HfCrC2 (P4/mmm)

This crystal was derived from HfTiC2 (P4/mmm; itself made from HfTiN2 by substitution) by replacing Ti by Cr.

How was it computed?
We optimised the atoms and lattice with plane-wave PBEsol in Quantum ESPRESSO, keeping the symmetry. For comparison we relaxed it with the machine-learned potential PET-OMat-S.

Computing times, on virtual CPUs of a shared server
Method | k-points | One run
PBEsol (Quantum ESPRESSO) | 13×13×9 | 2.6 min on 2 CPUs
revTPSS (VASP) | 13×13×9 | not given
PET-OMat-S | n/a | under 1 s on 1 CPU
One run is the wall time to compute the 4-atom cell from scratch, at fixed geometry with those k-points, plus any analysis of its bands, orbitals and charges, which differs between methods.

A machine-learned potential finds that this structure, once disturbed, distorts and gains at least 12 meV per atom. The density of states is a broadened average over interpolated bands, and can be 20% or more from the value at the Fermi level itself. The formation energy's elemental references include diamond-cubic C. The Fermi velocity is from interpolated bands, which at times puts it 10 to 20% too low. Bulk HfCrC2 was computed with parallel spins. At its relaxed geometry under PBEsol, the lower of two antiparallel starts ends about 65 meV per magnetic atom lower, so the moment, gap and stability given are not the ground state's.

Where are the atoms?
{"space_group": "P4/mmm (No. 123)", "abc_angstrom": [3.127, 3.127, 4.311], "angles": [90, 90, 90], "sites": [["C", "1b", 0, 0, 0.5], ["C", "1c", 0.5, 0.5, 0], ["Cr", "1d", 0.5, 0.5, 0.5], ["Hf", "1a", 0, 0, 0]]}

What does the calculation predict?
Property | PBEsol | PET-OMat-S
Formation energy (eV/atom) | −0.216 | −0.214
Spin moment per atom (μB) | 0.39 | n/a
Volume per atom (Å³) | 10.54 | 10.88
Bulk modulus (GPa) | n/a | 232
Density of states at E_F (states/eV per atom) | 0.57 | n/a
Mean Fermi velocity (10⁵ m/s) | 3.1 | n/a

It has no band gap in PBEsol, and the states at the Fermi level are mainly Cr d.

What is known of its stability?
At 0 K, PET-OMat-S finds it unstable, with imaginary vibration at the zone centre (down to 179i cm⁻¹).